Relaxed structures: HfSn2S5Se

In HfSn2S5Se, one Se atom in 4 was replaced by P, Br or Sb. All runs used one cell of 36 atoms, in which the atoms and the lattice relaxed.

HfSn2S5Se (P3m1), relaxed in PBE+D3(BJ) (VASP):
{"group": "P3m1", "cell": {"a": 3.673, "c": 17.561}, "sites": [["Hf", "1c", "2/3", "1/3", 0.001], ["S", "1a", 0, 0, 0.082], ["S", "1a", 0, 0, 0.4133], ["S", "1a", 0, 0, 0.7572], ["S", "1b", "1/3", "2/3", 0.2452], ["S", "1b", "1/3", "2/3", 0.9202], ["Se", "1b", "1/3", "2/3", 0.5793], ["Sn", "1c", "2/3", "1/3", 0.3291], ["Sn", "1c", "2/3", "1/3", 0.6727]]}

P substituting for Se in HfSn2S5Se (P3m1), 1 in 4, spin-polarized, relaxed in PBE+D3(BJ) (VASP):
{"group": "P3m1", "cell": {"a": 7.305, "c": 17.646}, "sites": [["Hf", "1c", "2/3", "1/3", 0.9986], ["Hf", "3d", 0.1667, 0.3334, 0.9987], ["P", "1a", 0, 0, 0.419], ["S", "1a", 0, 0, 0.0797], ["S", "1a", 0, 0, 0.7553], ["S", "1b", "1/3", "2/3", 0.2465], ["S", "1b", "1/3", "2/3", 0.5871], ["S", "1b", "1/3", "2/3", 0.9176], ["S", "3d", 0.0001, 0.5, 0.0795], ["S", "3d", 0.3325, 0.1663, 0.5869], ["S", "3d", 0.3333, 0.1666, 0.9176], ["S", "3d", 0.3378, 0.1689, 0.2408], ["S", "3d", 0.5001, 0.0003, 0.7551], ["Se", "3d", 0.5012, 0.0024, 0.4225], ["Sn", "1c", "2/3", "1/3", 0.3262], ["Sn", "1c", "2/3", "1/3", 0.6708], ["Sn", "3d", 0.1626, 0.3252, 0.3274], ["Sn", "3d", 0.1666, 0.3332, 0.6713]]}

Br substituting for Se in HfSn2S5Se (P3m1), 1 in 4, relaxed in PBE+D3(BJ) (VASP):
{"group": "P3m1", "cell": {"a": 7.35, "c": 17.657}, "sites": [["Br", "1a", 0, 0, 0.4255], ["Hf", "1c", "2/3", "1/3", 0.9984], ["Hf", "3d", 0.1666, 0.3331, 0.9986], ["S", "1a", 0, 0, 0.0792], ["S", "1a", 0, 0, 0.7564], ["S", "1b", "1/3", "2/3", 0.2352], ["S", "1b", "1/3", "2/3", 0.5891], ["S", "1b", "1/3", "2/3", 0.9184], ["S", "3d", 0.0004, 0.5002, 0.7567], ["S", "3d", 0.3294, 0.1647, 0.2426], ["S", "3d", 0.3332, 0.1666, 0.9182], ["S", "3d", 0.3344, 0.1672, 0.5893], ["S", "3d", 0.5002, 0.0004, 0.0793], ["Se", "3d", 0.0015, 0.5008, 0.419], ["Sn", "1c", "2/3", "1/3", 0.327], ["Sn", "1c", "2/3", "1/3", 0.6739], ["Sn", "3d", 0.1667, 0.3335, 0.6732], ["Sn", "3d", 0.1727, 0.3455, 0.3219]]}

Sb substituting for Se in HfSn2S5Se (P3m1), 1 in 4, spin-polarized, relaxed in PBE+D3(BJ) (VASP):
{"group": "P3m1", "cell": {"a": 7.313, "c": 17.825}, "sites": [["Hf", "1c", "2/3", "1/3", 0.9974], ["Hf", "3d", 0.1667, 0.3333, 0.9978], ["S", "1a", 0, 0, 0.0782], ["S", "1a", 0, 0, 0.7564], ["S", "1b", "1/3", "2/3", 0.2401], ["S", "1b", "1/3", "2/3", 0.5898], ["S", "1b", "1/3", "2/3", 0.9178], ["S", "3d", 0.0005, 0.5003, 0.757], ["S", "3d", 0.3328, 0.1664, 0.9174], ["S", "3d", 0.3356, 0.1678, 0.5901], ["S", "3d", 0.3447, 0.1724, 0.2388], ["S", "3d", 0.5002, 0.0004, 0.0778], ["Sb", "1a", 0, 0, 0.4386], ["Se", "3d", 0.001, 0.5005, 0.4199], ["Sn", "1c", "2/3", "1/3", 0.3283], ["Sn", "1c", "2/3", "1/3", 0.6753], ["Sn", "3d", 0.165, 0.3301, 0.3203], ["Sn", "3d", 0.1668, 0.3337, 0.6737]]}
